Relaxed structures: Ga2TeSe

One point defect at a time was put into Ga2TeSe: Ga-on-Te antisite; Se-on-Te antisite. The perfect cell has 32 atoms. Its lattice was held, and the atoms relaxed.

A neutral Ga-on-Te antisite in Ga2TeSe (P-6m2), 32-atom cell, spin-polarized, relaxed in PBE+D3(BJ) (GPAW):
{"group": "P3m1", "cell": {"a": 7.869, "c": 16.283}, "sites": [["Ga", "1a", 0, 0, 0.4235], ["Ga", "1a", 0, 0, 0.5743], ["Ga", "1a", 0, 0, 0.8809], ["Ga", "1b", "1/3", "2/3", 0.0738], ["Ga", "1b", "1/3", "2/3", 0.9233], ["Ga", "3d", 0.3409, 0.1705, 0.0726], ["Ga", "3d", 0.3468, 0.1734, 0.9216], ["Ga", "3d", 0.5006, 0.0012, 0.425], ["Ga", "3d", 0.5006, 0.0013, 0.5762], ["Se", "1b", "1/3", "2/3", 0.3579], ["Se", "1b", "1/3", "2/3", 0.6426], ["Se", "3d", 0.3306, 0.1653, 0.6443], ["Se", "3d", 0.334, 0.167, 0.3565], ["Te", "1a", 0, 0, 0.1506], ["Te", "3d", 0.0019, 0.5009, 0.1576], ["Te", "3d", 0.0027, 0.5014, 0.837]]}

A neutral Se-on-Te antisite in Ga2TeSe (P-6m2), 32-atom cell, relaxed in PBE+D3(BJ) (GPAW):
{"group": "P3m1", "cell": {"a": 7.869, "c": 16.283}, "sites": [["Ga", "1a", 0, 0, 0.4253], ["Ga", "1a", 0, 0, 0.576], ["Ga", "1b", "1/3", "2/3", 0.0741], ["Ga", "1b", "1/3", "2/3", 0.9249], ["Ga", "3d", 0.3246, 0.1623, 0.9233], ["Ga", "3d", 0.3302, 0.1651, 0.0733], ["Ga", "3d", 0.5001, 0.0001, 0.4251], ["Ga", "3d", 0.5002, 0.0003, 0.5759], ["Se", "1a", 0, 0, 0.8522], ["Se", "1b", "1/3", "2/3", 0.357], ["Se", "1b", "1/3", "2/3", 0.6435], ["Se", "3d", 0.333, 0.1665, 0.6441], ["Se", "3d", 0.3333, 0.1666, 0.3571], ["Te", "1a", 0, 0, 0.1582], ["Te", "3d", 0.0007, 0.5004, 0.8421], ["Te", "3d", 0.5007, 0.0013, 0.1554]]}
